Relaxed structures: YN

In YN, one N atom in 27 was replaced by Si, As or Se. All runs used one cell of 54 atoms, in which the atoms and the lattice relaxed.

YN (Fm-3m), relaxed in vdW-DF3-opt1 (Quantum ESPRESSO):
{"group": "Fm-3m", "cell": {"a": 4.866}, "sites": [["N", "4b", 0, 0, 0.5], ["Y", "4a", 0, 0, 0]]}

YN (Fm-3m), relaxed in r2SCAN+D3(BJ) (our DFT code):
{"group": "Fm-3m", "cell": {"a": 4.879}, "sites": [["N", "4b", 0, 0, 0.5], ["Y", "4a", 0, 0, 0]]}

Si substituting for N in YN (Fm-3m), 1 in 27, spin-polarized, relaxed in r2SCAN (our DFT code):
{"group": "Fm-3m", "cell": {"a": 14.8}, "sites": [["N", "24e", 0, 0, 0.165], ["N", "32f", 0.1666, 0.1666, 0.1666], ["N", "48i", 0, 0.169, 0.331], ["Si", "4b", 0, 0, 0.5], ["Y", "4a", 0, 0, 0], ["Y", "24e", 0, 0, 0.3217], ["Y", "32f", 0.1666, 0.1666, 0.3334], ["Y", "48h", 0, 0.1674, 0.1674]]}

Si substituting for N in YN (Fm-3m), 1 in 27, spin-polarized, relaxed in PBEsol (our DFT code):
{"group": "Fm-3m", "cell": {"a": 14.668}, "sites": [["N", "24e", 0, 0, 0.165], ["N", "32f", 0.1666, 0.1666, 0.1666], ["N", "48i", 0, 0.1685, 0.3315], ["Si", "4b", 0, 0, 0.5], ["Y", "4a", 0, 0, 0], ["Y", "24e", 0, 0, 0.321], ["Y", "32f", 0.1666, 0.1666, 0.3334], ["Y", "48h", 0, 0.1673, 0.1673]]}

Si substituting for N in YN (Fm-3m), 1 in 27, spin-polarized, relaxed in r2SCAN+D3(BJ) (our DFT code):
{"group": "Fm-3m", "cell": {"a": 14.748}, "sites": [["N", "24e", 0, 0, 0.1649], ["N", "32f", 0.1666, 0.1666, 0.1666], ["N", "48i", 0, 0.169, 0.331], ["Si", "4b", 0, 0, 0.5], ["Y", "4a", 0, 0, 0], ["Y", "24e", 0, 0, 0.3217], ["Y", "32f", 0.1665, 0.1665, 0.3335], ["Y", "48h", 0, 0.1674, 0.1674]]}

As substituting for N in YN (Fm-3m), 1 in 27, relaxed in r2SCAN (our DFT code):
{"group": "Fm-3m", "cell": {"a": 14.805}, "sites": [["As", "4b", 0, 0, 0.5], ["N", "24e", 0, 0, 0.1649], ["N", "32f", 0.1667, 0.1667, 0.1667], ["N", "48i", 0, 0.1689, 0.3311], ["Y", "4a", 0, 0, 0], ["Y", "24e", 0, 0, 0.3218], ["Y", "32f", 0.1667, 0.1667, 0.3333], ["Y", "48h", 0, 0.1673, 0.1673]]}

As substituting for N in YN (Fm-3m), 1 in 27, relaxed in PBEsol (our DFT code):
{"group": "Fm-3m", "cell": {"a": 14.679}, "sites": [["As", "4b", 0, 0, 0.5], ["N", "24e", 0, 0, 0.1647], ["N", "32f", 0.1667, 0.1667, 0.1667], ["N", "48i", 0, 0.1686, 0.3314], ["Y", "4a", 0, 0, 0], ["Y", "24e", 0, 0, 0.3217], ["Y", "32f", 0.1667, 0.1667, 0.3333], ["Y", "48h", 0, 0.1673, 0.1673]]}

As substituting for N in YN (Fm-3m), 1 in 27, relaxed in r2SCAN+D3(BJ) (our DFT code):
{"group": "Fm-3m", "cell": {"a": 14.753}, "sites": [["As", "4b", 0, 0, 0.5], ["N", "24e", 0, 0, 0.1648], ["N", "32f", 0.1667, 0.1667, 0.1667], ["N", "48i", 0, 0.1688, 0.3312], ["Y", "4a", 0, 0, 0], ["Y", "24e", 0, 0, 0.3218], ["Y", "32f", 0.1667, 0.1667, 0.3333], ["Y", "48h", 0, 0.1673, 0.1673]]}

As substituting for N in YN (Fm-3m), 1 in 27, relaxed in HSE06 (our DFT code):
{"group": "Fm-3m", "cell": {"a": 14.761}, "sites": [["As", "4b", 0, 0, 0.5], ["N", "24e", 0, 0, 0.165], ["N", "32f", 0.1667, 0.1667, 0.1667], ["N", "48i", 0, 0.1689, 0.3311], ["Y", "4a", 0, 0, 0], ["Y", "24e", 0, 0, 0.3217], ["Y", "32f", 0.1667, 0.1667, 0.3333], ["Y", "48h", 0, 0.1674, 0.1674]]}

Se substituting for N in YN (Fm-3m), 1 in 27, relaxed in r2SCAN (our DFT code):
{"group": "Fm-3m", "cell": {"a": 14.789}, "sites": [["N", "24e", 0, 0, 0.1651], ["N", "32f", 0.1666, 0.1666, 0.1666], ["N", "48i", 0, 0.1678, 0.3322], ["Se", "4b", 0, 0, 0.5], ["Y", "4a", 0, 0, 0], ["Y", "24e", 0, 0, 0.3202], ["Y", "32f", 0.1667, 0.1667, 0.3333], ["Y", "48h", 0, 0.1673, 0.1673]]}

Se substituting for N in YN (Fm-3m), 1 in 27, relaxed in PBEsol (our DFT code):
{"group": "Fm-3m", "cell": {"a": 14.667}, "sites": [["N", "24e", 0, 0, 0.1649], ["N", "32f", 0.1666, 0.1666, 0.1666], ["N", "48i", 0, 0.1677, 0.3323], ["Se", "4b", 0, 0, 0.5], ["Y", "4a", 0, 0, 0], ["Y", "24e", 0, 0, 0.3204], ["Y", "32f", 0.1667, 0.1667, 0.3333], ["Y", "48h", 0, 0.1672, 0.1672]]}

Se substituting for N in YN (Fm-3m), 1 in 27, relaxed in vdW-DF3-opt1 (Quantum ESPRESSO):
{"group": "Fm-3m", "cell": {"a": 14.697}, "sites": [["N", "24e", 0, 0, 0.1648], ["N", "32f", 0.1666, 0.1666, 0.1666], ["N", "48i", 0, 0.1677, 0.3323], ["Se", "4b", 0, 0, 0.5], ["Y", "4a", 0, 0, 0], ["Y", "24e", 0, 0, 0.3203], ["Y", "32f", 0.1667, 0.1667, 0.3333], ["Y", "48h", 0, 0.1672, 0.1672]]}

Se substituting for N in YN (Fm-3m), 1 in 27, relaxed in r2SCAN+D3(BJ) (our DFT code):
{"group": "Fm-3m", "cell": {"a": 14.737}, "sites": [["N", "24e", 0, 0, 0.165], ["N", "32f", 0.1665, 0.1665, 0.1665], ["N", "48i", 0, 0.1677, 0.3323], ["Se", "4b", 0, 0, 0.5], ["Y", "4a", 0, 0, 0], ["Y", "24e", 0, 0, 0.3202], ["Y", "32f", 0.1667, 0.1667, 0.3333], ["Y", "48h", 0, 0.1672, 0.1672]]}
